Relaxed structures: RuAl2

Films of RuAl2 with (10-10) faces were cut to different thicknesses. Each has the bulk's composition, and bare surfaces. Indices refer to the conventional cell of the ordered crystal (P-3m1). On the cubic axes of the simpler crystal in which Al and Ru aren't told apart, (10-10) is of the type {211}. The in-plane lattice was held at the bulk's, and all atoms relaxed.

The (10-10) surface of RuAl2 (P-3m1), 4.9 Å film, relaxed in PBEsol:
6
Lattice="2.8615 0 0 0 6.2316 0 0 0 17.1229" pbc="T T F"
Al 0 1.889 6.721
Ru 1.431 0.071 7.485
Al 0 4.293 7.784
Al 1.431 1.939 9.339
Ru 0 6.161 9.638
Al 1.431 4.343 10.402

The (10-10) surface of RuAl2 (P-3m1), 9.9 Å film, relaxed in PBEsol:
12
Lattice="2.8615 0 0 0 6.2316 0 0 0 22.0704" pbc="T T F"
Al 0 1.864 6.633
Ru 1.431 0.072 7.521
Al 0 4.314 7.911
Al 1.431 2.069 9.102
Ru 0 0.099 9.739
Al 1.431 4.389 10.5
Al 0 1.842 11.57
Ru 1.431 6.133 12.332
Al 0 4.162 12.968
Al 1.431 1.918 14.16
Ru 0 6.159 14.549
Al 1.431 4.367 15.437

The (10-10) surface of RuAl2 (P-3m1), 14.8 Å film, relaxed in PBEsol:
18
Lattice="2.8615 0 0 0 6.2316 0 0 0 27.0179" pbc="T T F"
Al 0 1.871 6.628
Ru 1.431 0.079 7.524
Al 0 4.321 7.922
Al 1.431 2.09 9.085
Ru 0 0.111 9.739
Al 1.431 4.414 10.552
Al 0 1.937 11.513
Ru 1.431 0.004 12.324
Al 0 4.284 13.039
Al 1.431 1.947 13.979
Ru 0 6.228 14.694
Al 1.431 4.294 15.504
Al 0 1.818 16.466
Ru 1.431 6.121 17.278
Al 0 4.141 17.933
Al 1.431 1.911 19.096
Ru 0 6.153 19.494
Al 1.431 4.36 20.39

The (10-10) surface of RuAl2 (P-3m1), 19.8 Å film, relaxed in PBEsol:
24
Lattice="2.8615 0 0 0 6.2316 0 0 0 31.9654" pbc="T T F"
Al 0 1.926 6.637
Ru 1.431 0.13 7.524
Al 0 4.373 7.936
Al 1.431 2.134 9.096
Ru 0 0.154 9.741
Al 1.431 4.454 10.562
Al 0 1.984 11.522
Ru 1.431 0.047 12.311
Al 0 4.332 13.057
Al 1.431 1.978 13.97
Ru 0 0.026 14.711
Al 1.431 4.329 15.541
Al 0 1.903 16.424
Ru 1.431 6.206 17.255
Al 0 4.254 17.995
Al 1.431 1.899 18.909
Ru 0 6.184 19.654
Al 1.431 4.248 20.444
Al 0 1.777 21.404
Ru 1.431 6.078 22.224
Al 0 4.098 22.869
Al 1.431 1.859 24.03
Ru 0 6.101 24.442
Al 1.431 4.305 25.329
